Relaxed structures: Mo3Pd13

One point defect at a time was put into Mo3Pd13: Mo vacancy (next to 1 Mo and 11 Pd); Pd-on-Mo antisite (next to 1 Mo and 11 Pd). The perfect cell has 32 atoms. Its lattice was held, and the atoms relaxed.

A neutral Mo vacancy (next to 1 Mo and 11 Pd) in Mo3Pd13 (Amm2), 32-atom cell, relaxed in r2SCAN:
31
Lattice="0 0 -7.8867 0 -7.9182 0 -7.6434 3.9591 -3.9434" pbc="T T T"
Mo -5.784 -3.959 -9.979
Pd -5.753 0 -9.879
Pd -7.619 -3.959 -7.974
Pd -1.884 -5.937 -7.94
Pd -3.84 -3.959 -7.915
Pd -1.884 -1.981 -7.94
Pd -5.764 -1.918 -7.91
Pd -3.79 0 -7.874
Mo -0.028 0 -7.87
Pd -5.764 1.918 -7.91
Pd -7.616 -1.902 -5.972
Pd -3.814 -1.923 -5.96
Mo -1.894 0 -6.012
Pd -7.616 1.902 -5.972
Pd -3.814 1.923 -5.96
Pd -0.016 -5.968 -5.945
Pd -5.771 -3.959 -5.922
Pd -1.873 -3.959 -5.903
Pd -0.016 -1.95 -5.945
Pd -7.62 0 -4.063
Pd -1.9 -5.945 -3.977
Mo -0.102 -3.959 -3.979
Pd -5.738 -2.013 -3.965
Pd -1.9 -1.974 -3.977
Pd -3.835 0 -4.007
Pd -5.738 2.013 -3.965
Pd -3.813 -3.959 -3.929
Pd -3.821 -5.889 -1.992
Mo -1.844 -3.959 -2.049
Pd -3.821 -2.029 -1.992
Pd -1.863 0 -1.986

A neutral Mo vacancy (next to 1 Mo and 11 Pd) in Mo3Pd13 (Amm2), 32-atom cell, relaxed in PBEsol:
31
Lattice="0 0 -7.8084 0 -7.8413 0 -7.6218 3.9206 -3.9042" pbc="T T T"
Mo -5.743 -3.921 -9.847
Pd -5.741 0 -9.785
Pd -1.877 -5.893 -7.858
Pd -7.607 -3.921 -7.885
Pd -1.877 -1.949 -7.858
Pd -3.82 -3.921 -7.841
Pd -5.745 -1.91 -7.833
Pd -3.791 0 -7.794
Pd -5.745 1.91 -7.833
Pd -0.017 -5.93 -5.891
Pd -5.754 -3.921 -5.868
Pd -1.864 -3.921 -5.858
Pd -7.6 -1.878 -5.911
Pd -3.808 -1.914 -5.898
Pd -0.017 -1.912 -5.891
Mo -1.922 0 -5.912
Pd -7.6 1.878 -5.911
Pd -3.808 1.914 -5.898
Mo -0.067 -3.921 -3.976
Pd -7.599 0 -4.012
Pd -3.821 0 -3.967
Pd -1.89 -5.874 -3.941
Pd -3.803 -3.921 -3.892
Pd -5.721 -1.994 -3.924
Pd -1.89 -1.967 -3.941
Pd -5.721 1.994 -3.924
Pd -3.808 -5.843 -1.974
Mo -1.862 -3.921 -1.994
Pd -3.808 -1.998 -1.974
Pd -1.863 0 -1.97
Mo -0.012 0 -0.04

A neutral Pd-on-Mo antisite (next to 1 Mo and 11 Pd) in Mo3Pd13 (Amm2), 32-atom cell, relaxed in r2SCAN:
32
Lattice="0 0 -7.8867 0 -7.9182 0 -7.6434 3.9591 -3.9434" pbc="T T T"
Mo -5.785 -3.959 -9.953
Pd -5.761 0 -9.881
Pd -1.891 -5.944 -7.929
Pd -3.81 -3.959 -7.929
Pd -5.758 -1.99 -7.948
Pd -1.891 -1.974 -7.929
Pd -3.784 0 -7.909
Mo -0.021 0 -7.854
Pd -5.758 1.99 -7.948
Pd -3.79 -1.941 -5.955
Pd -5.767 0 -6.001
Mo -1.882 0 -6.025
Pd -3.79 1.941 -5.955
Pd -0.023 -5.967 -5.944
Pd -5.756 -3.959 -5.93
Pd -1.877 -3.959 -5.912
Pd -0.023 -1.951 -5.944
Pd -1.899 -5.924 -3.979
Pd -5.744 -2.02 -3.96
Pd -1.899 -1.994 -3.979
Pd -3.805 0 -3.978
Pd -0.014 0 -4.043
Pd -5.744 2.02 -3.96
Pd -3.817 -3.959 -3.925
Mo -0.054 -3.959 -3.926
Mo -1.841 -3.959 -2.072
Pd -3.811 -5.881 -2.001
Pd -0.007 -5.928 -2.015
Pd -3.811 -2.037 -2.001
Pd -0.007 -1.991 -2.015
Pd -1.877 0 -1.98
Pd -0.024 -3.959 -0.091

A neutral Pd-on-Mo antisite (next to 1 Mo and 11 Pd) in Mo3Pd13 (Amm2), 32-atom cell, relaxed in PBEsol:
32
Lattice="0 0 -7.8084 0 -7.8413 0 -7.6218 3.9206 -3.9042" pbc="T T T"
Mo -5.739 -3.921 -9.824
Pd -5.746 0 -9.787
Pd -3.801 -3.921 -7.854
Pd -5.74 -1.969 -7.868
Pd -5.74 1.969 -7.868
Pd -1.885 -5.892 -7.848
Pd -1.885 -1.95 -7.848
Pd -3.778 0 -7.829
Pd -0.021 -5.926 -5.887
Pd -5.741 -3.921 -5.874
Pd -1.872 -3.921 -5.863
Pd -3.787 -1.931 -5.895
Pd -0.021 -1.916 -5.887
Pd -5.749 0 -5.934
Mo -1.901 0 -5.931
Pd -3.787 1.931 -5.895
Pd -0.014 0 -3.993
Pd -1.89 -5.861 -3.944
Pd -3.805 -3.921 -3.889
Mo -0.029 -3.921 -3.926
Pd -5.729 -2.004 -3.92
Pd -1.89 -1.98 -3.944
Pd -3.794 0 -3.941
Pd -5.729 2.004 -3.92
Pd -0.011 -5.862 -1.992
Pd -3.8 -5.834 -1.983
Mo -1.854 -3.921 -2.024
Pd -3.8 -2.007 -1.983
Pd -0.011 -1.979 -1.992
Pd -1.874 0 -1.965
Pd -0.02 -3.921 -0.079
Mo -0.021 0 -0.022
